Relaxed structures: CsScS2

In CsScS2, every S atom was replaced by Se or Te. Each began in the structure of CsScS2, and the atoms and the lattice relaxed within its symmetry.

CsScS2 (R-3m), relaxed in PBEsol (Quantum ESPRESSO):
{"group": "R-3m", "cell": {"a": 3.825, "c": 23.472}, "sites": [["Cs", "3a", 0, 0, 0], ["S", "6c", 0, 0, 0.2252], ["Sc", "3b", 0, 0, 0.5]]}

CsScS2 (R-3m), relaxed in vdW-DF (SIESTA):
{"group": "R-3m", "cell": {"a": 3.946, "c": 24.035}, "sites": [["Cs", "3a", 0, 0, 0], ["S", "6c", 0, 0, 0.2245], ["Sc", "3b", 0, 0, 0.5]]}

CsScSe2 (R-3m), relaxed in vdW-DF (SIESTA):
{"group": "R-3m", "cell": {"a": 4.134, "c": 24.968}, "sites": [["Cs", "3a", 0, 0, 0], ["Sc", "3b", 0, 0, 0.5], ["Se", "6c", 0, 0, 0.2257]]}

CsScTe2 (R-3m), relaxed in vdW-DF (SIESTA):
{"group": "R-3m", "cell": {"a": 4.435, "c": 26.612}, "sites": [["Cs", "3a", 0, 0, 0], ["Sc", "3b", 0, 0, 0.5], ["Te", "6c", 0, 0, 0.2273]]}

CsScSe2 (R-3m), held on the lattice of CsScS2, relaxed in r2SCAN (VASP):
{"group": "R-3m", "cell": {"a": 3.884, "c": 23.908}, "sites": [["Cs", "3a", 0, 0, 0], ["Sc", "3b", 0, 0, 0.5], ["Se", "6c", 0, 0, 0.2279]]}

CsScSe2 (R-3m), held on the lattice of CsScS2, relaxed in PBEsol (Quantum ESPRESSO):
{"group": "R-3m", "cell": {"a": 3.825, "c": 23.472}, "sites": [["Cs", "3a", 0, 0, 0], ["Sc", "3b", 0, 0, 0.5], ["Se", "6c", 0, 0, 0.2288]]}

CsScSe2 (R-3m), held on the lattice of CsScS2, relaxed in vdW-DF (SIESTA):
{"group": "R-3m", "cell": {"a": 3.946, "c": 24.035}, "sites": [["Cs", "3a", 0, 0, 0], ["Sc", "3b", 0, 0, 0.5], ["Se", "6c", 0, 0, 0.228]]}
